Computed properties of TaTi2InB (P4/mmm)

TaTi2InB was derived from HfTi2InB (P4/mmm) by replacing Hf by Ta.

Method
The geometry is from r2SCAN (our DFT code, 500 eV cutoff) under symmetry constraints. Values from the hybrid HSE06 (our DFT code) follow a separate relaxation.

Computing times, on virtual CPUs of a shared AMD EPYC server
Method | k-points | One run
r2SCAN (our DFT code) | 9×9×9 | 33 s on 1 CPU
r2SCAN+SOC (our DFT code) | 9×9×9 | 50 s on 1 CPU
TM (VASP) | 9×9×9 | not given
HSE06 (our DFT code) | 7×7×7 | 38 s on 2 CPUs
HISS (our DFT code) | 7×7×7 | 39 s on 2 CPUs
One run is the wall time to compute the 5-atom cell from scratch, at fixed geometry with those k-points, plus any analysis of its bands, orbitals and charges, which differs between methods.

The plasma energy is the unscreened one, from the bands' slopes on the Fermi surface, which was sampled on a fine grid of its own, and not on the k-mesh. It is not the plasmon's energy, which is shifted by transitions between bands. Among metals that have been measured, Drude fits to optical data mostly come within 10% of such values for simple and noble metals. They are up to about 40% lower for transition metals and their compounds, and lower still for strongly correlated ones. The mean over directions is a root mean square. Spin-orbit coupling can matter with Ta: in tests on metals with 5d elements, it lowered the plasma energy by 5% typically and 17% at most. The product ρλ of resistivity and mean free path follows from the Fermi surface alone, which was sampled on a fine grid of its own, and not on the k-mesh. It assumes one mean free path λ for all electrons, and gives neither ρ nor λ by itself. The smaller it is, the less resistivity a thin film's or wire's surfaces add. As a guide to real films it is rough: among metals that have been measured, fits to resistivity against thickness match it for some, and are larger for most, at times tenfold. The mean over directions is a harmonic one. Spin-orbit coupling can matter with Ta: in tests on W and Pt, it raised ρλ by 10 to 25%. HSE06 tends to make a metal's bands too wide and its moments too large, so a GGA is often nearer to measurement.

Structure
The crystal is tetragonal (P4/mmm). Its primitive cell in POSCAR format:
TaTi2InB
1.0
4.3142 0 0
0 4.3142 0
0 0 4.3739
B Ti In Ta
1 2 1 1
Direct
0 0 0.5
0 0.5 0.5
0.5 0 0.5
0.5 0.5 0
0 0 0

Properties
Formation energy (eV/atom): r2SCAN gives −0.343, HSE06 gives −0.359
Volume per atom (Å³): r2SCAN gives 16.28, HSE06 gives 16.14
Drude plasma energy (mean over directions), in eV: r2SCAN gives 2.94
Resistivity times mean free path, ρλ (mean over directions), in 10⁻¹⁶ Ω m²: r2SCAN gives 16.2

It has no band gap in r2SCAN, and the states at the Fermi level are mainly Ti d and Ta d. It has none in HSE06 or HISS either.

Stability
At 0 K, PBEsol in our DFT code finds an imaginary vibration in a supercell of 1080 atoms, which may only come from too few k-points, though PBEsol in the program VASP finds no imaginary vibration at the zone centre.